Computed properties of Zr3Pt3AlGa2 (Amm2)

This crystal was modelled from ZrPtGa (P-62m) by replacing 33.3% of the Ga by Al in an ordered pattern.

How was it computed?
Quantum ESPRESSO relaxed the cell in PBEsol, with GBRV 1.5 ultrasoft PBEsol pseudopotentials, cutoffs of 50 Ry for the orbitals and 400 Ry for the density, and Gaussian smearing of 0.1 eV. That geometry also served for the hybrid HSE06 (VASP) and mTASK (VASP). A copy was also relaxed with the machine-learned potential PET-OMAD-S.

Computing times, on virtual CPUs of a shared Intel Xeon server
Method | k-points | One run
PBEsol (Quantum ESPRESSO) | 5×5×9 | 3.5 min on 8 CPUs
mTASK (VASP) | 5×5×9 | not given
r2SCAN (GPAW) | 5×5×9 | not given
HSE06 (VASP) | 6×6×10 | not given
PET-OMAD-S | n/a | under 1 s on 1 CPU
One run is the wall time to compute the 9-atom cell from scratch, at fixed geometry with those k-points, plus any analysis of its bands, orbitals and charges, which differs between methods. HSE06 (VASP) takes its exact exchange from every second k-point along each axis.

A machine-learned potential finds that this structure, once disturbed, distorts and gains at least 12 meV per atom. HSE06 tends to make a metal's bands too wide and its moments too large, so a GGA is often nearer to measurement. mTASK is a more strongly nonlocal form of the meta-GGA TASK, made for the gaps of low-dimensional materials. The density of states is a broadened average over interpolated bands, and can be 20% or more from the value at the Fermi level itself.

Where are the atoms?
The crystal is orthorhombic (Amm2). Its primitive cell in POSCAR format:
Zr3Pt3AlGa2
1.0
7.0596 0 0
-3.5298 6.168 0
0 0 3.5728
Al Ga Zr Pt
1 2 3 3
Direct
0.7408 0 0.5
0.2633 0.2666 0.5
0.9967 0.7334 0.5
0.3945 0 0
0.6007 0.6 0
0.0007 0.4 0
0.9968 0 0
0.3393 0.6721 0.5
0.6672 0.3279 0.5

What is known of its stability?
At 0 K, PET-OMAD-S finds it unstable, with imaginary vibration in a supercell of 18 atoms (down to 45i cm⁻¹).

What does the calculation predict?
Property | Method and value
Formation energy (eV/atom) | PBEsol gives −1.026, PET-OMAD-S gives −1.024
Volume per atom (Å³) | PBEsol gives 17.29, PET-OMAD-S gives 17.30
Bulk modulus (GPa) | PET-OMAD-S gives 154
Density of states within 0.4 eV of E_F (states/eV per atom) | PBEsol gives 0.39, HSE06 gives 0.21, mTASK gives 0.27

It has no band gap in PBEsol. It has none in HSE06 either.